Relaxed structures: Sr2MgB2S6

In Sr2MgB2S6, one S atom in 18 (3-fold site) was replaced by N or P. All runs used one cell of 33 atoms, in which the atoms and the lattice relaxed.

N substituting for S (3-fold site) in Sr2MgB2S6 (C2/m), 1 in 18, spin-polarized, relaxed in PBEsol:
33
Lattice="-3.4552 0 6.509 7.3198 0 6.6143 -5.3875 9.5024 -0.0527" pbc="T T T"
S -1.286 1.573 1.349
Sr -3.914 6.572 1.311
S -1.361 4.835 1.467
B -0.41 0 1.676
S 1.276 0 2.277
Mg -1.784 3.171 3.307
S -4.681 6.419 4.235
S 0.706 3.083 4.288
B -2.978 6.362 4.834
B 2.41 3.141 4.886
Sr 0.368 0 5.114
S -2.403 1.539 5.083
S 3.375 1.62 5.138
S -2.013 7.883 5.085
S 3.162 4.742 5.339
S -2.225 4.76 5.287
Sr 0.438 6.111 5.339
S -4.71 7.947 7.746
Sr 3.463 0 7.845
S 0.677 1.556 7.798
Sr -1.981 2.93 7.873
S 0.647 7.929 7.91
S 0.572 4.667 8.029
B -3.912 6.39 8.237
B 1.476 3.112 8.289
S -2.302 6.529 9.01
S 3.085 2.973 9.063
Mg 0.839 0 9.884
Mg 0.148 6.332 9.869
N 2.868 0 10.353
B 4.005 0 11.125
S -0.471 7.964 11.645
Sr 2.37 3.392 11.901

P substituting for S (3-fold site) in Sr2MgB2S6 (C2/m), 1 in 18, spin-polarized, relaxed in PBEsol:
33
Lattice="-3.4871 -0.138 6.5231 7.4684 -0.1245 6.6733 -5.4643 9.4771 -0.2674" pbc="T T T"
Sr -3.924 6.625 1.108
S -1.297 1.552 1.357
S -1.52 4.83 1.464
B -0.419 -0.009 1.704
S 1.278 0.084 2.287
Mg -1.893 3.127 3.296
S -4.701 6.497 4.006
S 0.678 3.074 4.259
B -3.046 6.265 4.672
S -1.896 7.669 4.802
B 2.382 3.046 4.853
Sr 0.53 5.965 5.149
Sr 0.41 -0.031 5.198
S -2.175 1.469 5.179
S -2.431 4.646 5.249
S 3.151 1.449 5.28
S -4.615 7.749 7.518
Sr -1.882 9.182 7.539
S 0.724 7.764 7.815
S 0.478 1.532 7.919
Sr -2.042 3.076 7.881
S 1.015 4.589 7.868
B -3.927 6.161 8.107
B 1.58 2.914 8.319
S -2.237 6.084 8.736
S 3.142 2.529 9.14
Mg 0.291 -0.185 9.772
Mg 0.331 6.108 9.753
P 2.706 -0.122 10.689
B 4.37 -0.182 11.441
S -0.125 4.427 11.611
S -0.324 7.679 11.61
Sr 2.39 2.837 11.989
